Crystal record: BaSr2CaBi2S (Immm)

BaSr2CaBi2S was built from Sr3CaBi2S (Immm) by replacing 33.3% of the Sr by Ba in an ordered pattern.

Our DFT code relaxed the cell in HSE06, with our DFT code's soft PAW datasets, plane waves to 420 eV, Gaussian smearing of 0.02 eV, and energies, forces and stresses corrected to twice the k-points along each axis by r2SCAN's change. That geometry also served for G0W0@r2SCAN (VASP).

Computing times, on virtual CPUs of a shared Intel Xeon server
Method | k-points | One run
HSE06 (our DFT code) | 3×3×3 | 2.5 min on 1 CPU
r2SCAN (our DFT code) | 5×5×5 | 4 min on 1 CPU
r2SCAN+D4 (our DFT code) | 5×5×5 | 67 s on 1 CPU
DD-RSH-CAM (our DFT code) | 3×3×3 | 2.9 min on 1 CPU
G0W0@r2SCAN (VASP) | 3×3×3 | not given
evGW0@r2SCAN (VASP) | 2×2×2 | not given
One run is the wall time to compute the 7-atom cell from scratch, at fixed geometry with those k-points, plus any analysis of its bands, orbitals and charges, which differs between methods. One run of DD-RSH-CAM (our DFT code) leaves out the run for its permittivity. Semilocal runs correct the energies, forces and stresses of HSE06 (our DFT code) for a coarse k-mesh, and a single run's time leaves them out.

A machine-learned potential finds that this structure, once disturbed, distorts and gains at least 46 meV per atom. The G0W0@r2SCAN gap is rough, as its basis and k-mesh aren't fully converged. Spin-orbit coupling is left out of the properties listed below, though the crystal holds Bi. The formation energy's elemental references include the S8 molecule. The HSE06 k-mesh is coarse, which can put its gap about 0.05 eV off.

data_BaSr2CaBi2S
_symmetry_space_group_name_H-M 'Immm'
_symmetry_Int_Tables_number 71
_cell_length_a 5.341
_cell_length_b 5.706
_cell_length_c 17.635
_cell_angle_alpha 90
_cell_angle_beta 90
_cell_angle_gamma 90
loop_
_atom_site_label
_atom_site_fract_x
_atom_site_fract_y
_atom_site_fract_z
S1 0 0.5 0
Ca1 0 0 0.5
Ba1 0 0 0
Sr1 0 0.5 0.1758
Bi1 0.5 0 0.1357

At 0 K, HSE06 finds it unstable, with imaginary vibration at the zone centre (down to 29i cm⁻¹).

Property | HSE06 | G0W0@r2SCAN
Band gap (eV) | 0.62 | 0.92
Formation energy (eV/atom) | −1.302 | n/a
Volume per atom (Å³) | 38.39 | n/a

In HSE06 the gap is direct. The self-consistent evGW0@r2SCAN in the program VASP gives a band gap of 0.90 eV. Local-orbital LDA in the program SIESTA disagrees on the band gap, giving 0.04 eV. LDA in the program VASP disagrees on the band gap, giving 0.08 eV.